Crystal record: Co4Ni2Pt3 (C2/m)

This crystal was built from Ni2Cu (P-3m1) by replacing Cu by Li, then replacing Li by Pt, then replacing 66.7% of the Ni by Co in an ordered pattern.

r2SCAN: meta-GGA DFT, gave the structure
HSE06: hybrid DFT, relaxed for itself
PBEsol: plane-wave DFT, relaxed for itself

Computing times, on virtual CPUs of a shared AMD EPYC server
Method | k-points | One run
r2SCAN | 8×8×5 | 2.8 min on 2 CPUs
PBEsol | 8×8×5 | 2.4 min on 1 CPU
r2SCAN+rVV10 | 8×8×5 | 92 s on 2 CPUs
HSE06 | 8×8×5 | 2.6 min on 16 CPUs
PBEsol+DMFT (w2dynamics) | 8×8×6 | not given
One run is the wall time to compute the 9-atom cell from scratch, at fixed geometry with those k-points, plus any analysis of its bands, orbitals and charges, which differs between methods. DMFT's k-points and times are for primitive cells, which can have fewer atoms, and one run covers its bands and all the iterations of its loop.

r2SCAN tends to overstate a metal's moments. HSE06 tends to make a metal's bands too wide and its moments too large, so a GGA is often nearer to measurement. The density of states is a broadened average over interpolated bands, and can be 20% or more from the value at the Fermi level itself. The spins were started parallel, and another order may lie lower.

data_Co4Ni2Pt3
_symmetry_space_group_name_H-M 'C2/m'
_symmetry_Int_Tables_number 12
_cell_length_a 4.584
_cell_length_b 7.919
_cell_length_c 6.244
_cell_angle_alpha 90
_cell_angle_beta 90.43
_cell_angle_gamma 90
loop_
_atom_site_label
_atom_site_fract_x
_atom_site_fract_y
_atom_site_fract_z
Co1 0.1664 0.1716 0.6479
Ni1 0.3363 0 0.3468
Pt1 0 0.3332 0
Pt2 0 0 0

Property | r2SCAN | HSE06 | PBEsol
Formation energy (eV/atom) | −0.030 | −0.254 | 0.010
Spin moment per atom (μB) | 1.10 | 1.20 | 1.03
Volume per atom (Å³) | 12.59 | 13.36 | 12.31
Bulk modulus (GPa) | n/a | n/a | 248
Density of states within 0.4 eV of E_F (states/eV per atom) | 0.83 | 0.36 | 1.05
Shear modulus (GPa) | n/a | n/a | 118

It has no band gap in r2SCAN, and the states at the Fermi level are mainly Co d and Ni d. It has none in HSE06 either. The force field EAM disagrees on the shear modulus, giving 57 GPa. Dynamical mean-field theory (PBEsol+DMFT in w2dynamics; U = 7.3 eV and J = 0.88 eV on Co d; U = 8.5 eV and J = 0.93 eV on Ni d) describes the paramagnet at 600 K. Such results depend on U and J. The paramagnet is a metal whose quasiparticles are damped, so its mass enhancement is rough. It has a mass enhancement of 2.9 and unscreened d moments of up to 1.3 μB.

At 0 K, r2SCAN finds no imaginary vibration at the zone centre. Its r2SCAN energy of mixing from Ni2Pt and Co2Pt in the P-3m1 structure is −14 meV/atom.